Relaxed structures: Ba4Ta2O9

In Ba4Ta2O9, one Ta atom in 4 was replaced by Zr, Sn or Hf. All runs used one cell of 30 atoms, in which the atoms and the lattice relaxed.

Zr substituting for Ta in Ba4Ta2O9 (P63/m), 1 in 4, spin-polarized, relaxed in r2SCAN:
30
Lattice="6.0915 -0.0251 0.0253 -3.0674 5.3691 0.0374 0.069 0.1576 16.3344" pbc="T T T"
Ba 6.04 0.063 0.054
O 4.131 0.644 1.75
O 1.307 1.424 1.806
O 3.393 3.485 1.784
Ba -0.081 3.653 2.262
Ta 2.959 1.847 2.63
O 2.652 0.31 4.117
O 4.431 2.306 4.118
O 1.817 2.87 4.134
Ba 6.01 0.052 4.157
Ta 2.969 1.811 5.609
Ba -0.082 3.629 6.144
O 4.193 0.63 6.443
O 1.327 1.375 6.447
O 3.388 3.452 6.459
Ba 3.011 5.309 8.25
O -0.807 4.774 9.389
O -0.31 1.76 9.996
Ba 3.145 1.68 10.234
O 1.987 3.968 10.298
Zr 0.007 3.568 10.716
Ba 6.135 0.095 12.309
O 1.392 2.683 12.252
O -1.387 3.243 12.292
O 0.292 5.273 12.298
Ta 0.071 3.84 13.751
Ba 3.132 1.987 14.211
O -0.193 2.081 14.46
O 1.75 4.264 14.529
O -1.091 4.89 14.761

Zr substituting for Ta in Ba4Ta2O9 (P63/m), 1 in 4, spin-polarized, relaxed in PBEsol:
30
Lattice="6.038 -0.0235 0.022 -3.0394 5.3183 0.0357 0.0597 0.1464 16.2894" pbc="T T T"
Ba 5.99 0.049 0.047
O 4.107 0.604 1.751
O 1.283 1.409 1.799
O 3.39 3.455 1.78
Ba -0.074 3.607 2.273
Ta 2.939 1.818 2.621
Ba 5.965 0.043 4.145
O 2.622 0.286 4.102
O 4.415 2.273 4.107
O 1.805 2.852 4.121
Ta 2.952 1.788 5.589
Ba -0.072 3.589 6.091
O 4.166 0.59 6.414
O 1.297 1.36 6.416
O 3.382 3.426 6.438
Ba 2.995 5.267 8.227
O -0.808 4.768 9.382
O -0.331 1.743 9.968
O 1.967 3.955 10.233
Ba 3.113 1.684 10.254
Zr 0.011 3.543 10.688
O 1.337 2.637 12.241
O -1.408 3.217 12.246
Ba 6.066 0.09 12.268
O 0.296 5.226 12.259
Ta 0.061 3.784 13.705
Ba 3.086 1.953 14.137
O -0.255 2.038 14.432
O 1.737 4.198 14.495
O -1.098 4.868 14.699

Sn substituting for Ta in Ba4Ta2O9 (P63/m), 1 in 4, spin-polarized, relaxed in r2SCAN:
30
Lattice="6.1091 0 0 -3.0545 5.2906 0 0 0 16.6" pbc="T T T"
Ba 0 0 0.014
O 4.258 0.572 1.79
O 1.421 1.317 1.79
O 3.484 3.401 1.79
Ba 0 3.527 2.216
Ta 3.055 1.764 2.635
Ba 0 0 4.15
O 2.748 0.248 4.129
O 4.52 2.256 4.129
O 1.895 2.787 4.129
Ta 3.055 1.764 5.626
Ba 0 3.527 6.072
O 4.262 0.573 6.463
O 1.42 1.313 6.463
O 3.482 3.404 6.463
Ba 0 0 8.282
O -0.446 1.804 10.093
O 1.715 4.002 10.093
O -1.269 4.775 10.093
Ba 3.055 1.764 10.459
Sn 0 3.527 11.015
Ba 0 0 12.364
O 1.18 2.502 12.504
O -1.477 3.018 12.504
O 0.298 5.061 12.504
Ta 0 3.527 14.005
Ba 3.055 1.764 14.405
O -0.428 1.894 14.841
O 1.629 3.973 14.841
O -1.2 4.715 14.841

Sn substituting for Ta in Ba4Ta2O9 (P63/m), 1 in 4, spin-polarized, relaxed in PBEsol:
30
Lattice="6.0603 0 0 -3.0301 5.2483 0 0 0 16.5308" pbc="T T T"
Ba 0 0 0.008
O 4.224 0.543 1.784
O 1.388 1.318 1.784
O 3.478 3.387 1.784
Ba 0 3.499 2.222
Ta 3.03 1.749 2.621
Ba 0 0 4.131
O 2.71 0.237 4.11
O 4.5 2.228 4.11
O 1.88 2.783 4.11
Ta 3.03 1.749 5.602
Ba 0 3.499 6.019
O 4.228 0.544 6.433
O 1.387 1.315 6.433
O 3.475 3.39 6.433
Ba 0 0 8.249
O -0.465 1.77 10.047
O 1.73 3.961 10.047
O -1.265 4.766 10.047
Ba 3.03 1.749 10.452
Sn 0 3.499 10.962
Ba 0 0 12.315
O 1.174 2.46 12.458
O -1.486 3.002 12.458
O 0.313 5.035 12.458
Ta 0 3.499 13.947
Ba 3.03 1.749 14.319
O -0.449 1.869 14.785
O 1.636 3.925 14.785
O -1.187 4.702 14.785

Hf substituting for Ta in Ba4Ta2O9 (P63/m), 1 in 4, spin-polarized, relaxed in r2SCAN:
30
Lattice="6.1304 0.0024 -0.0006 -3.0632 5.3049 -0.002 -0.0017 -0.0073 16.5366" pbc="T T T"
Ba 3.064 5.304 0.005
O 4.259 0.565 1.772
O 1.425 1.326 1.772
O 3.501 3.4 1.769
Ba -0.004 3.533 2.188
Ta 3.062 1.765 2.615
O 2.745 0.251 4.109
O 4.533 2.249 4.106
O 1.909 2.798 4.108
Ba 3.063 5.303 4.129
Ta 3.062 1.767 5.606
Ba -0.002 3.534 6.037
O 4.265 0.568 6.439
O 1.425 1.326 6.443
O 3.502 3.407 6.44
Ba 6.124 0 8.258
O 1.724 3.969 10.039
O -0.51 1.812 10.054
O -1.273 4.828 10.075
Ba 3.054 1.769 10.433
Hf -0.007 3.539 10.896
Ba 6.124 -0.002 12.31
O 1.146 2.487 12.47
O -1.492 3.044 12.476
O 0.316 5.063 12.466
Ta -0.006 3.529 13.945
Ba 3.06 1.762 14.387
O -0.446 1.906 14.804
O 1.631 3.972 14.783
O -1.198 4.732 14.786

Hf substituting for Ta in Ba4Ta2O9 (P63/m), 1 in 4, spin-polarized, relaxed in PBEsol:
30
Lattice="6.0751 -0.0013 0.0012 -3.0387 5.259 -0.0013 0.0032 -0.0021 16.4731" pbc="T T T"
Ba 6.071 0 0
O 4.225 0.544 1.769
O 1.389 1.329 1.767
O 3.487 3.392 1.77
Ba -0.004 3.507 2.199
Ta 3.033 1.755 2.605
Ba 6.071 0.001 4.116
O 2.706 0.243 4.093
O 4.506 2.227 4.094
O 1.886 2.793 4.093
Ta 3.033 1.754 5.587
Ba -0.005 3.508 5.994
O 4.227 0.544 6.415
O 1.386 1.326 6.414
O 3.484 3.396 6.412
Ba 6.07 -0.002 8.234
O -0.512 1.772 10.031
O 1.735 3.915 10.007
O -1.244 4.798 10.013
Ba 3.031 1.748 10.441
Hf -0.007 3.503 10.863
Ba 6.071 -0.003 12.263
O 1.148 2.448 12.426
O -1.498 3.031 12.422
O 0.336 5.025 12.421
Ta -0.004 3.503 13.887
Ba 3.033 1.75 14.294
O -0.468 1.875 14.737
O 1.631 3.915 14.747
O -1.187 4.715 14.732
